Computed properties of WZr4TiN6 (P4mm)

This crystal was built from HfZr4TiN6 (P4mm; itself made from ZrN by substitution) by replacing Hf by W.

Method
Our DFT code relaxed the cell in r2SCAN, with our DFT code's soft PAW datasets, plane waves to 500 eV, Gaussian smearing of 0.1 eV. That geometry also served for the hybrid HSE06 (our DFT code). A copy was also relaxed with PBEsol (our DFT code) and the machine-learned potential PET-OMat-S.

Computing times, on virtual CPUs of a shared AMD EPYC server
Method | k-points | One run
r2SCAN (our DFT code) | 10×10×3 | 74 s on 1 CPU
r2SCAN (VASP) | 10×10×3 | not given
PBEsol (our DFT code) | 10×10×3 | 43 s on 1 CPU
OFR2 (VASP) | 10×10×3 | not given
r2SCAN+D3(BJ)-ATM (our DFT code) | 10×10×3 | 61 s on 1 CPU
HSE06 (our DFT code) | 10×10×3 | 2.8 min on 6 CPUs
PET-OMat-S | n/a | under 1 s on 1 CPU
PBEsol+DMFT (w2dynamics) | 12×12×4 | not given
One run is the wall time to compute the 12-atom cell from scratch, at fixed geometry with those k-points, plus any analysis of its bands, orbitals and charges, which differs between methods. DMFT's k-points and times are for primitive cells, which can have fewer atoms, and one run covers its bands and all the iterations of its loop.

A machine-learned potential finds that this structure, once disturbed, distorts and gains at least 25 meV per atom. HSE06 tends to make a metal's bands too wide and its moments too large, so a GGA is often nearer to measurement. The density of states is a broadened average over interpolated bands, and can be 20% or more from the value at the Fermi level itself.

Structure
The crystal is tetragonal (P4mm). Its primitive cell in POSCAR format:
WZr4TiN6
1.0
3.1798 0 0
0 3.1798 0
0 0 13.4624
N Ti Zr W
6 1 4 1
Direct
0 0 0.9967
0.5 0.5 0.171
0 0 0.3376
0.5 0.5 0.5087
0 0 0.6622
0.5 0.5 0.8237
0.5 0.5 0.6596
0 0 0.1677
0.5 0.5 0.3452
0 0 0.8246
0.5 0.5 0.9973
0 0 0.5056

Properties
Property | r2SCAN | HSE06 | PBEsol | PET-OMat-S
Formation energy (eV/atom) | −1.558 | n/a | −1.574 | −1.457
Volume per atom (Å³) | 11.34 | n/a | 11.10 | 11.46
Density of states within 0.4 eV of E_F (states/eV per atom) | 0.43 | 0.36 | 0.42 | n/a

It has no band gap in r2SCAN, and the states at the Fermi level are mainly Zr d, W d and Ti d. It has none in HSE06 either. Dynamical mean-field theory (PBEsol+DMFT in w2dynamics; U = 4.6 eV and J = 0.57 eV on Ti d; a static U of 6 eV on N p) describes the paramagnet at 600 K. Such results depend on U and J, and some true Mott insulators stay metals. The paramagnet is a Fermi liquid. It has a mass enhancement of 1.0 and no large unscreened d moment.

Stability
At 0 K, PBEsol finds it unstable against strain.